CuInSb (Fmmm)

This crystal was built from AgInSb (Fmmm; itself made from AgIn2 by substitution) by replacing Ag by Cu.

Method
PBEsol: plane-wave DFT (our DFT code), gave the structure
MACE-MPA-0: machine-learned potential, relaxed for itself

Computing times, on virtual CPUs of a shared AMD EPYC server
Method | k-points | One run
PBEsol (our DFT code) | 9×9×9 | 60 s on 1 CPU
r2SCAN (our DFT code) | 9×9×9 | 41 s on 1 CPU
HSE06 (our DFT code) | 7×7×7 | 56 s on 6 CPUs
MACE-MPA-0 | n/a | under 1 s on 1 CPU
One run is the wall time to compute the 6-atom cell from scratch, at fixed geometry with those k-points, plus any analysis of its bands, orbitals and charges, which differs between methods.

A machine-learned potential finds that this structure, once disturbed, distorts and gains at least 6 meV per atom. PBEsol: This metal's shear constants change too much with the k-mesh or smearing to give. The plasma energy is the unscreened one, from the bands' slopes on the Fermi surface, which was sampled on a fine grid of its own, and not on the k-mesh. It is not the plasmon's energy, which is shifted by transitions between bands. Among metals that have been measured, Drude fits to optical data mostly come within 10% of such values for simple and noble metals. They are up to about 40% lower for transition metals and their compounds, and lower still for strongly correlated ones. The mean over directions is a root mean square. The product ρλ of resistivity and mean free path follows from the Fermi surface alone, which was sampled on a fine grid of its own, and not on the k-mesh. It assumes one mean free path λ for all electrons, and gives neither ρ nor λ by itself. The smaller it is, the less resistivity a thin film's or wire's surfaces add. As a guide to real films it is rough: among metals that have been measured, fits to resistivity against thickness match it for some, and are larger for most, at times tenfold. The mean over directions is a harmonic one.

Structure
The crystal is orthorhombic (Fmmm). Its primitive cell in extended XYZ format, in Å:
6
Lattice="0 4.6278 4.9201 2.659 0 4.9201 2.659 4.6278 0" pbc="T T T"
Cu 3.989 6.942 7.38
Cu 1.33 2.314 2.46
In 2.659 6.131 4.92
In 2.659 3.124 4.92
Sb 2.659 4.628 8.265
Sb 2.659 4.628 1.575

Properties
Formation energy (eV/atom): PBEsol gives 0.079, MACE-MPA-0 gives 0.091
Volume per atom (Å³): PBEsol gives 20.18, MACE-MPA-0 gives 21.40
Drude plasma energy (mean over directions), in eV: PBEsol gives 7.46
Resistivity times mean free path, ρλ (mean over directions), in 10⁻¹⁶ Ω m²: PBEsol gives 9.8

It has no band gap in PBEsol, and the states at the Fermi level are mainly Sb p and In p. It has none in HSE06 either. VdW-DF2 in the program VASP has no result, as it relaxes the parent to another structure.

Stability
At 0 K, PBEsol finds no imaginary vibration at the zone centre, though r2SCAN in our DFT code finds it unstable against strain. In PBEsol it is unstable against its elements.